Relaxed structures: Ca2MgIn6

The outermost plane of In on both faces of a (10-10) film of Ca2MgIn6 was replaced by Al, Ga or Tl. The film has 18 atoms in its cell. They relaxed, at the in-plane lattice that an earlier step gave it.

A (10-10) film of Ca2MgIn6, about 11 Å thick (on the ordered crystal's own axes), relaxed in PBEsol (our DFT code):
18
Lattice="6.3745 0 0 0 6.5955 0 0 0 22.462" pbc="T T F"
In 3.187 2.172 6.434
Ca 0 0.985 6.852
In 1.475 4.343 7.413
In 4.9 4.343 7.413
Mg 3.187 6.545 8.315
In 1.543 2.103 9.495
In 4.831 2.103 9.495
Ca 0 5.702 10.222
In 3.187 4.456 10.331
In 0 2.14 12.131
Ca 3.187 0.894 12.24
In 1.644 4.493 12.967
In 4.73 4.493 12.967
Mg 0 0.051 14.147
In 1.712 2.253 15.049
In 4.662 2.253 15.049
Ca 3.187 5.611 15.61
In 0 4.423 16.028

A (10-10) film of Ca2MgIn6, about 11 Å thick (on the ordered crystal's own axes), relaxed in r2SCAN (VASP):
18
Lattice="6.3745 0 0 0 6.5955 0 0 0 22.462" pbc="T T F"
In 3.187 2.171 6.344
Ca 0 0.99 6.768
In 1.482 4.352 7.347
In 4.893 4.352 7.347
Mg 3.187 6.555 8.281
In 1.546 2.117 9.458
In 4.828 2.117 9.458
Ca 0 5.705 10.201
In 3.187 4.474 10.327
In 0 2.122 12.135
Ca 3.187 0.89 12.261
In 1.641 4.478 13.004
In 4.734 4.478 13.004
Mg 0 0.041 14.181
In 1.706 2.243 15.115
In 4.669 2.243 15.115
Ca 3.187 5.606 15.694
In 0 4.424 16.118

A (10-10) film of Ca2MgIn6, about 11 Å thick (on the ordered crystal's own axes), with Al for the outermost In, relaxed in PBEsol (our DFT code):
18
Lattice="6.3745 0 0 0 6.5955 0 0 0 22.594" pbc="T T F"
Al 3.187 2.225 6.791
Ca 0 1.017 6.929
In 1.469 4.314 7.441
In 4.906 4.314 7.441
Mg 3.187 6.512 8.321
In 1.563 2.096 9.563
In 4.811 2.096 9.563
Ca 0 5.702 10.279
In 3.187 4.467 10.398
In 0 2.129 12.196
Ca 3.187 0.894 12.315
In 1.624 4.499 13.031
In 4.751 4.499 13.031
Mg 0 0.084 14.273
In 1.719 2.282 15.153
In 4.656 2.282 15.153
Ca 3.187 5.578 15.665
Al 0 4.371 15.803

A (10-10) film of Ca2MgIn6, about 11 Å thick (on the ordered crystal's own axes), with Al for the outermost In, relaxed in r2SCAN (VASP):
18
Lattice="6.3745 0 0 0 6.5955 0 0 0 22.594" pbc="T T F"
Al 3.187 2.216 6.73
Ca 0 1 6.846
In 1.479 4.317 7.375
In 4.896 4.317 7.375
Mg 3.187 6.514 8.297
In 1.564 2.106 9.519
In 4.81 2.106 9.519
Ca 0 5.697 10.262
In 3.187 4.473 10.403
In 0 2.123 12.191
Ca 3.187 0.898 12.332
In 1.623 4.489 13.075
In 4.752 4.489 13.075
Mg 0 0.082 14.297
In 1.708 2.279 15.219
In 4.666 2.279 15.219
Ca 3.187 5.595 15.748
Al 0 4.379 15.864

A (10-10) film of Ca2MgIn6, about 11 Å thick (on the ordered crystal's own axes), with Ga for the outermost In, relaxed in PBEsol (our DFT code):
18
Lattice="6.3745 0 0 0 6.5955 0 0 0 22.594" pbc="T T F"
Ga 3.187 2.224 6.75
Ca 0 1.102 6.945
In 1.487 4.318 7.448
In 4.887 4.318 7.448
Mg 3.187 6.566 8.281
In 1.572 2.124 9.593
In 4.802 2.124 9.593
Ca 0 5.726 10.26
In 3.187 4.522 10.38
In 0 2.074 12.214
Ca 3.187 0.87 12.334
In 1.615 4.472 13.001
In 4.759 4.472 13.001
Mg 0 0.029 14.313
In 1.7 2.277 15.146
In 4.674 2.277 15.146
Ca 3.187 5.494 15.649
Ga 0 4.371 15.844

A (10-10) film of Ca2MgIn6, about 11 Å thick (on the ordered crystal's own axes), with Ga for the outermost In, relaxed in r2SCAN (VASP):
18
Lattice="6.3745 0 0 0 6.5955 0 0 0 22.594" pbc="T T F"
Ga 3.187 2.199 6.682
Ca 0 1.075 6.854
In 1.497 4.315 7.371
In 4.878 4.315 7.371
Mg 3.187 6.559 8.257
In 1.568 2.127 9.542
In 4.806 2.127 9.542
Ca 0 5.714 10.241
In 3.187 4.514 10.382
In 0 2.081 12.212
Ca 3.187 0.882 12.353
In 1.619 4.469 13.052
In 4.756 4.469 13.052
Mg 0 0.037 14.337
In 1.691 2.281 15.223
In 4.684 2.281 15.223
Ca 3.187 5.521 15.74
Ga 0 4.396 15.912

A (10-10) film of Ca2MgIn6, about 11 Å thick (on the ordered crystal's own axes), with Tl for the outermost In, relaxed in PBEsol (our DFT code):
18
Lattice="6.3745 0 0 0 6.5955 0 0 0 22.594" pbc="T T F"
Tl 3.187 2.143 6.389
Ca 0 1 6.926
In 1.482 4.369 7.466
In 4.893 4.369 7.466
Mg 3.187 6.574 8.412
In 1.542 2.139 9.555
In 4.833 2.139 9.555
Ca 0 5.712 10.296
In 3.187 4.481 10.41
In 0 2.115 12.184
Ca 3.187 0.884 12.298
In 1.645 4.457 13.039
In 4.729 4.457 13.039
Mg 0 0.022 14.182
In 1.706 2.227 15.128
In 4.669 2.227 15.128
Ca 3.187 5.595 15.668
Tl 0 4.452 16.205

A (10-10) film of Ca2MgIn6, about 11 Å thick (on the ordered crystal's own axes), with Tl for the outermost In, relaxed in r2SCAN (VASP):
18
Lattice="6.3745 0 0 0 6.5955 0 0 0 22.594" pbc="T T F"
Tl 3.187 2.123 6.284
Ca 0 1.005 6.84
In 1.488 4.367 7.389
In 4.886 4.367 7.389
Mg 3.187 6.57 8.381
In 1.546 2.146 9.515
In 4.829 2.146 9.515
Ca 0 5.708 10.268
In 3.187 4.49 10.412
In 0 2.105 12.182
Ca 3.187 0.887 12.326
In 1.641 4.45 13.079
In 4.733 4.45 13.079
Mg 0 0.025 14.213
In 1.699 2.228 15.205
In 4.676 2.228 15.205
Ca 3.187 5.59 15.754
Tl 0 4.472 16.31
